Relaxed structures: Y3Ni8Ag

One point defect at a time was put into Y3Ni8Ag: Y-on-Ni antisite (site 2 of 4); Ni vacancy (site 3 of 4); Y vacancy (next to 1 Ag, 12 Ni and 3 Y). The perfect cell has 36 atoms. Its lattice was held, and the atoms relaxed.

Y3Ni8Ag (Cm), relaxed in r2SCAN:
{"group": "Cm", "cell": {"a": 8.592, "b": 4.961, "c": 8.634, "beta": 109.37}, "sites": [["Ag", "2a", 0.1351, 0.5, 0.9052], ["Ni", "2a", 0.0695, 0.5, 0.2063], ["Ni", "2a", 0.071, 0, 0.707], ["Ni", "2a", 0.3189, 0, 0.9565], ["Ni", "2a", 0.3189, 0.5, 0.4567], ["Ni", "4b", 0.318, 0.247, 0.707], ["Ni", "4b", 0.3183, 0.2512, 0.2063], ["Y", "2a", 0.0152, 0.5, 0.5455], ["Y", "2a", 0.1297, 0, 0.3891], ["Y", "2a", 0.4999, 0.5, 0.9998]]}

Y3Ni8Ag (started in Cm), relaxed in PBEsol (doubtful: it relaxed to a cell whose proportions differ from the given one's by over 8%):
{"group": "R3m", "cell": {"a": 4.926, "c": 24.261}, "sites": [["Ag", "3a", 0, 0, 0.3652], ["Ni", "3a", 0, 0, 0.1811], ["Ni", "3a", 0, 0, 0.6811], ["Ni", "9b", 0.0015, 0.5008, 0.9313], ["Ni", "9b", 0.0031, 0.5016, 0.4309], ["Y", "3a", 0, 0, 0.4852], ["Y", "3a", 0, 0, 0.8701], ["Y", "3a", 0, 0, 0.9997]]}

Y3Ni8Ag (started in Cm), relaxed in r2SCAN+rVV10:
{"group": "R3m", "cell": {"a": 4.94, "c": 24.333}, "sites": [["Ag", "3a", 0, 0, 0.6349], ["Ni", "3a", 0, 0, 0.3189], ["Ni", "3a", 0, 0, 0.819], ["Ni", "9b", 0.1675, 0.335, 0.4021], ["Ni", "9b", 0.1685, 0.337, 0.9025], ["Y", "3a", 0, 0, 0.0002], ["Y", "3a", 0, 0, 0.1298], ["Y", "3a", 0, 0, 0.5149]]}

A neutral Y-on-Ni antisite (site 2 of 4) in Y3Ni8Ag (Cm), 36-atom cell, relaxed in r2SCAN:
36
Lattice="-7.4412 4.2962 0 0 8.5923 0 0 2.8641 -8.1449" pbc="T T T"
Y -0.004 2.86 -8.122
Y -2.48 7.165 -8.13
Y -4.957 11.452 -8.122
Ni -2.48 4.302 -7.795
Ni -5.033 8.589 -7.793
Ni -7.369 12.886 -7.793
Ag -4.947 5.735 -7.415
Ag -0.014 5.735 -7.415
Ag -2.48 10.013 -7.421
Ni -1.257 3.582 -5.765
Ni -2.48 5.639 -5.798
Ni -6.193 7.887 -5.755
Ni -3.8 7.923 -5.808
Ni -1.16 7.923 -5.808
Ni -4.968 10.007 -5.762
Ni -6.209 12.183 -5.755
Ni -3.704 12.175 -5.765
Ni -7.434 14.303 -5.762
Y -5.036 5.685 -4.514
Y -7.366 9.981 -4.514
Y -2.48 10.111 -4.522
Ni -7.438 7.163 -3.725
Y -2.48 7.159 -3.706
Ni -4.963 11.459 -3.725
Y -2.48 4.133 -3.11
Y -5.096 8.678 -3.104
Y -7.306 12.974 -3.104
Ni -1.229 2.139 -1.67
Ni -4.947 4.29 -1.669
Ni -0.014 4.29 -1.669
Ni -6.203 6.464 -1.675
Ni -3.732 10.732 -1.67
Ni -6.199 10.76 -1.675
Ni -3.778 6.41 -1.608
Ni -1.183 6.41 -1.608
Ni -2.48 8.649 -1.613

A neutral Y-on-Ni antisite (site 2 of 4) in Y3Ni8Ag (Cm), 36-atom cell, relaxed in PBEsol (doubtful: it relaxed to a cell whose proportions differ from the given one's by over 8%):
36
Lattice="-7.3893 4.2662 0 0 8.5324 0 0 2.8441 -8.0869" pbc="T T T"
Y -0.003 2.84 -8.072
Y -4.923 11.373 -8.072
Ni -2.463 4.269 -7.741
Ni -4.996 8.531 -7.739
Ni -7.319 12.798 -7.739
Ag -4.912 5.695 -7.352
Ag -0.014 5.695 -7.352
Ag -2.463 9.941 -7.354
Ni -2.463 5.612 -5.766
Ni -3.763 7.861 -5.776
Ni -1.163 7.861 -5.776
Ni -1.246 3.557 -5.724
Ni -6.151 7.831 -5.714
Ni -4.932 9.94 -5.721
Ni -6.164 12.097 -5.714
Ni -3.68 12.09 -5.724
Ni -7.384 14.206 -5.721
Y -5.001 5.645 -4.466
Y -7.315 9.911 -4.466
Y -2.463 10.04 -4.472
Ni -7.387 7.112 -3.697
Y -2.463 7.11 -3.688
Ni -4.929 11.378 -3.697
Y -2.463 4.114 -3.095
Y -5.053 8.612 -3.086
Y -7.262 12.878 -3.086
Ni -1.222 2.125 -1.66
Ni -4.914 4.261 -1.659
Ni -0.012 4.261 -1.659
Ni -6.161 6.417 -1.663
Ni -6.155 10.683 -1.663
Ni -3.705 10.657 -1.66
Ni -3.742 6.372 -1.594
Ni -1.184 6.372 -1.594
Ni -2.463 8.577 -1.598
Y -2.463 4.269 -0.002

A neutral Y-on-Ni antisite (site 2 of 4) in Y3Ni8Ag (Cm), 36-atom cell, relaxed in r2SCAN+rVV10:
36
Lattice="-7.4102 4.2783 0 0 8.5566 0 0 2.8522 -8.1111" pbc="T T T"
Y -0.003 2.848 -8.094
Y -2.47 7.134 -8.103
Y -4.937 11.404 -8.094
Ni -2.47 4.283 -7.763
Ni -5.011 8.554 -7.761
Ni -7.34 12.832 -7.761
Ag -4.927 5.711 -7.377
Ag -0.014 5.711 -7.377
Ag -2.47 9.971 -7.384
Ni -2.47 5.618 -5.778
Ni -3.782 7.888 -5.788
Ni -1.158 7.888 -5.788
Ni -1.251 3.568 -5.744
Ni -6.168 7.853 -5.733
Ni -4.947 9.967 -5.741
Ni -6.182 12.132 -5.733
Ni -3.689 12.124 -5.744
Ni -7.403 14.245 -5.741
Y -5.016 5.661 -4.486
Y -7.335 9.939 -4.486
Y -2.47 10.07 -4.494
Ni -7.408 7.133 -3.71
Y -2.47 7.13 -3.694
Ni -4.942 11.411 -3.71
Y -2.47 4.119 -3.099
Y -5.073 8.64 -3.093
Y -7.278 12.918 -3.093
Ni -1.223 2.131 -1.662
Ni -4.926 4.272 -1.661
Ni -0.014 4.272 -1.661
Ni -6.178 6.437 -1.666
Ni -6.172 10.715 -1.666
Ni -3.717 10.687 -1.662
Ni -3.76 6.385 -1.601
Ni -1.18 6.385 -1.601
Ni -2.47 8.61 -1.606

A neutral Ni vacancy (site 3 of 4) in Y3Ni8Ag (Cm), 36-atom cell, relaxed in r2SCAN:
35
Lattice="-7.4412 4.2962 0 0 8.5923 0 0 2.8641 -8.1449" pbc="T T T"
Y -2.464 7.166 -8.138
Y -4.936 11.449 -8.129
Y -7.439 15.73 -8.138
Ni -2.473 4.285 -7.789
Ni -4.944 8.588 -7.797
Ni -7.391 12.859 -7.783
Ag -4.94 5.731 -7.368
Ag -7.432 10.007 -7.404
Ag -2.469 10.015 -7.37
Ni -1.257 3.59 -5.761
Ni -6.185 7.875 -5.773
Ni -3.733 7.882 -5.77
Ni -4.957 10.005 -5.759
Ni -0.011 10.003 -5.752
Ni -6.222 12.185 -5.75
Ni -2.48 5.716 -5.749
Ni -1.231 7.889 -5.748
Ni -3.704 12.193 -5.74
Y -7.424 10.011 -4.5
Y -4.986 5.719 -4.43
Y -2.482 10.051 -4.434
Ni -0.009 2.866 -3.719
Ni -2.532 7.19 -3.726
Ni -4.97 11.466 -3.716
Y -2.462 4.355 -3.151
Y -0.043 8.544 -3.151
Y -4.992 8.613 -3.181
Ni -1.233 2.146 -1.685
Ni -4.956 4.29 -1.681
Ni -6.219 6.417 -1.69
Ni -3.748 6.496 -1.702
Ni -7.4 8.579 -1.662
Ni -2.539 8.593 -1.698
Ni -6.168 10.713 -1.654
Ni -3.707 10.772 -1.689

A neutral Ni vacancy (site 3 of 4) in Y3Ni8Ag (Cm), 36-atom cell, relaxed in PBEsol (doubtful: it relaxed to a cell whose proportions differ from the given one's by over 8%):
35
Lattice="-7.3893 4.2662 0 0 8.5324 0 0 2.8441 -8.0869" pbc="T T T"
Y -4.907 11.37 -8.081
Ni -2.457 4.256 -7.736
Ni -4.91 8.529 -7.742
Ni -7.351 12.776 -7.734
Ag -4.909 5.691 -7.311
Ag -7.383 9.94 -7.339
Ag -2.456 9.948 -7.308
Ni -1.245 3.563 -5.721
Ni -2.46 5.678 -5.712
Ni -6.145 7.819 -5.733
Ni -3.704 7.825 -5.728
Ni -1.223 7.831 -5.711
Ni -4.924 9.938 -5.72
Ni -0.01 9.937 -5.715
Ni -6.176 12.098 -5.714
Ni -3.681 12.105 -5.704
Y -4.947 5.68 -4.391
Y -7.373 9.942 -4.448
Y -2.465 9.978 -4.392
Ni -0.007 2.847 -3.693
Ni -2.503 7.134 -3.695
Ni -4.937 11.384 -3.691
Y -4.95 8.548 -3.159
Y -2.449 4.318 -3.134
Y -0.038 8.492 -3.134
Ni -1.225 2.132 -1.671
Ni -4.922 4.26 -1.668
Ni -6.172 6.378 -1.675
Ni -3.711 6.443 -1.683
Ni -7.356 8.524 -1.653
Ni -2.508 8.527 -1.68
Ni -3.684 10.691 -1.676
Ni -6.133 10.642 -1.646
Y -2.448 4.275 -0.004
Y -0.001 8.51 -0.004

A neutral Ni vacancy (site 3 of 4) in Y3Ni8Ag (Cm), 36-atom cell, relaxed in r2SCAN+rVV10:
35
Lattice="-7.4102 4.2783 0 0 8.5566 0 0 2.8522 -8.1111" pbc="T T T"
Y -4.918 11.401 -8.1
Ni -2.463 4.269 -7.757
Ni -4.925 8.552 -7.764
Ni -7.366 12.809 -7.754
Ag -7.402 9.966 -7.366
Ag -4.92 5.707 -7.333
Ag -2.46 9.974 -7.334
Ni -6.16 7.841 -5.751
Ni -1.251 3.575 -5.739
Ni -2.469 5.693 -5.73
Ni -3.716 7.848 -5.748
Ni -1.226 7.856 -5.728
Ni -4.936 9.964 -5.738
Ni -0.01 9.962 -5.732
Ni -6.196 12.134 -5.731
Ni -3.689 12.142 -5.72
Y -7.393 9.97 -4.471
Y -4.965 5.695 -4.405
Y -2.471 10.01 -4.408
Ni -0.008 2.853 -3.704
Ni -2.517 7.158 -3.709
Ni -4.949 11.418 -3.702
Y -4.969 8.575 -3.17
Y -2.451 4.338 -3.139
Y -0.043 8.508 -3.139
Ni -1.227 2.138 -1.676
Ni -4.935 4.272 -1.673
Ni -6.192 6.393 -1.68
Ni -3.727 6.467 -1.69
Ni -7.373 8.546 -1.656
Ni -2.523 8.553 -1.687
Ni -3.693 10.725 -1.681
Ni -6.146 10.67 -1.648
Y -2.453 4.287 0
Y 0 8.533 0

A neutral Y vacancy (next to 1 Ag, 12 Ni and 3 Y) in Y3Ni8Ag (Cm), 36-atom cell, relaxed in r2SCAN:
35
Lattice="-7.4412 4.2962 0 0 8.5923 0 0 2.8641 -8.1449" pbc="T T T"
Ni -2.492 4.303 -7.8
Ni -7.43 12.895 -7.8
Ni -4.961 8.572 -7.741
Ag -7.438 10.024 -7.302
Ag -2.484 10.024 -7.302
Ag -4.961 5.746 -6.95
Ni -1.288 3.606 -5.777
Ni -2.468 5.76 -5.791
Ni -6.243 7.867 -5.78
Ni -3.678 7.867 -5.78
Ni -1.192 7.902 -5.777
Ni -4.961 9.982 -5.772
Ni -0.012 10.056 -5.791
Ni -6.178 12.156 -5.793
Ni -3.744 12.156 -5.793
Y 0 5.731 -4.32
Y -2.48 10.027 -4.32
Ni -0.164 2.959 -3.724
Ni -2.316 7.255 -3.724
Ni -4.961 11.28 -3.731
Y -2.977 4.587 -3.383
Y -4.961 8.033 -3.38
Y -6.945 13.179 -3.383
Ni -1.262 2.179 -1.698
Ni -0.047 4.292 -1.696
Ni -1.218 6.475 -1.698
Ni -2.433 8.588 -1.696
Ni -6.18 10.694 -1.721
Ni -3.741 10.694 -1.721
Ni -4.961 4.216 -1.534
Ni -6.235 6.466 -1.541
Ni -3.686 6.466 -1.541
Y -2.478 4.268 -0.078
Y -0.002 8.564 -0.078
Y -4.961 8.653 -0.079

A neutral Y vacancy (next to 1 Ag, 12 Ni and 3 Y) in Y3Ni8Ag (Cm), 36-atom cell, relaxed in PBEsol (doubtful: it relaxed to a cell whose proportions differ from the given one's by over 8%):
35
Lattice="-7.3893 4.2662 0 0 8.5324 0 0 2.8441 -8.0869" pbc="T T T"
Ni -2.475 4.273 -7.747
Ni -4.926 8.512 -7.69
Ni -7.377 12.806 -7.747
Ag -7.388 9.954 -7.247
Ag -2.465 9.955 -7.247
Ag -4.926 5.703 -6.925
Ni -2.451 5.719 -5.75
Ni -0.012 9.985 -5.75
Ni -6.135 12.072 -5.751
Ni -3.717 12.072 -5.751
Ni -1.275 3.579 -5.741
Ni -6.197 7.812 -5.738
Ni -3.656 7.812 -5.738
Ni -1.188 7.845 -5.741
Ni -4.926 9.916 -5.735
Y 0 5.691 -4.284
Y -2.463 9.957 -4.284
Ni -0.158 2.935 -3.697
Ni -2.305 7.201 -3.697
Ni -4.926 11.207 -3.704
Y -2.94 4.544 -3.355
Y -6.913 13.077 -3.355
Y -4.926 8 -3.349
Ni -1.254 2.161 -1.681
Ni -0.045 4.264 -1.678
Ni -1.209 6.428 -1.681
Ni -2.418 8.53 -1.678
Ni -6.139 10.62 -1.701
Ni -3.713 10.62 -1.701
Ni -4.926 4.191 -1.527
Ni -6.191 6.419 -1.536
Ni -3.661 6.419 -1.536
Y -2.462 4.241 -0.08
Y -0.001 8.507 -0.08
Y -4.926 8.586 -0.08

A neutral Y vacancy (next to 1 Ag, 12 Ni and 3 Y) in Y3Ni8Ag (Cm), 36-atom cell, relaxed in r2SCAN+rVV10:
35
Lattice="-7.4102 4.2783 0 0 8.5566 0 0 2.8522 -8.1111" pbc="T T T"
Ni -2.482 4.285 -7.767
Ni -7.399 12.842 -7.767
Ni -4.94 8.537 -7.709
Ag -7.408 9.983 -7.269
Ag -2.473 9.983 -7.269
Ag -4.94 5.721 -6.938
Ni -1.282 3.591 -5.755
Ni -2.46 5.736 -5.768
Ni -6.215 7.832 -5.757
Ni -3.665 7.832 -5.757
Ni -1.188 7.869 -5.755
Ni -0.01 10.014 -5.768
Ni -6.151 12.108 -5.769
Ni -3.729 12.108 -5.769
Ni -4.94 9.941 -5.75
Y 0 5.707 -4.299
Y -2.47 9.986 -4.299
Ni -0.163 2.946 -3.708
Ni -2.307 7.224 -3.708
Ni -4.94 11.233 -3.715
Y -2.961 4.565 -3.368
Y -4.94 8.006 -3.364
Y -6.919 13.121 -3.368
Ni -1.257 2.171 -1.689
Ni -0.047 4.275 -1.687
Ni -1.213 6.449 -1.689
Ni -2.423 8.553 -1.687
Ni -6.154 10.649 -1.709
Ni -3.726 10.649 -1.709
Ni -4.94 4.2 -1.526
Ni -6.21 6.439 -1.536
Ni -3.671 6.439 -1.536
Y -2.466 4.252 -0.08
Y -0.004 8.53 -0.08
Y -4.94 8.613 -0.08
